MoWIrPt5 (Cm)

MoWIrPt5 was modelled from MoIr3 (P63/mmc) by replacing 83.3% of the Ir by Pt in an ordered pattern, then making a 2 + 2 superlattice of Mo and W (100) planes ({0001} on the underlying hexagonal axes).

How was it computed?
VASP relaxed the cell in r2SCAN, with PBE PAW potentials (Mo_sv, W_sv, Ir, Pt), a 450 eV cutoff, Gaussian smearing of 0.1 eV. A copy was also relaxed with PBEsol (VASP) and the machine-learned potential PET-OMat-S.

Computing times, on virtual CPUs of a shared Intel Xeon server
Method | k-points | One run
r2SCAN (VASP) | 7×7×4 | 3.8 min on 8 CPUs
PBEsol (VASP) | 7×7×4 | 3.6 min on 6 CPUs
TASK (VASP) | 7×7×4 | 3 min on 8 CPUs
PET-OMat-S | n/a | under 1 s on 1 CPU
One run is the wall time to compute the 16-atom cell from scratch, at fixed geometry with those k-points, plus any analysis of its bands, orbitals and charges, which differs between methods.

The density of states is a broadened average over interpolated bands, and can be 20% or more from the value at the Fermi level itself.

Where are the atoms?
data_MoWIrPt5
_symmetry_space_group_name_H-M 'Cm'
_symmetry_Int_Tables_number 8
_cell_length_a 9.613
_cell_length_b 5.499
_cell_length_c 9.189
_cell_angle_alpha 90
_cell_angle_beta 90.01
_cell_angle_gamma 90
loop_
_atom_site_label
_atom_site_fract_x
_atom_site_fract_y
_atom_site_fract_z
W1 0.6704 0 0.374
Mo1 0.6699 0 0.876
Mo2 0.331 0 0.1241
W2 0.3318 0 0.626
Pt1 0.4169 0.2439 0.3756
Pt2 0.4168 0.2441 0.8744
Pt3 0.0832 0.2551 0.1257
Pt4 0.0833 0.2558 0.6243
Ir1 0.8254 0 0.126
Ir2 0.8254 0 0.624
Pt5 0.1731 0 0.376
Pt6 0.1725 0 0.874

What does the calculation predict?
Property | r2SCAN | PBEsol | PET-OMat-S
Formation energy (eV/atom) | −0.230 | −0.244 | −0.224
Volume per atom (Å³) | 15.18 | 14.92 | 15.41
Bulk modulus (GPa) | n/a | n/a | 272
Density of states within 0.4 eV of E_F (states/eV per atom) | 0.74 | 0.81 | n/a

It has no band gap in r2SCAN, and the states at the Fermi level are mainly Pt d and Mo d.

What is known of its stability?
At 0 K, PET-OMat-S finds no imaginary vibration in a supercell of 64 atoms.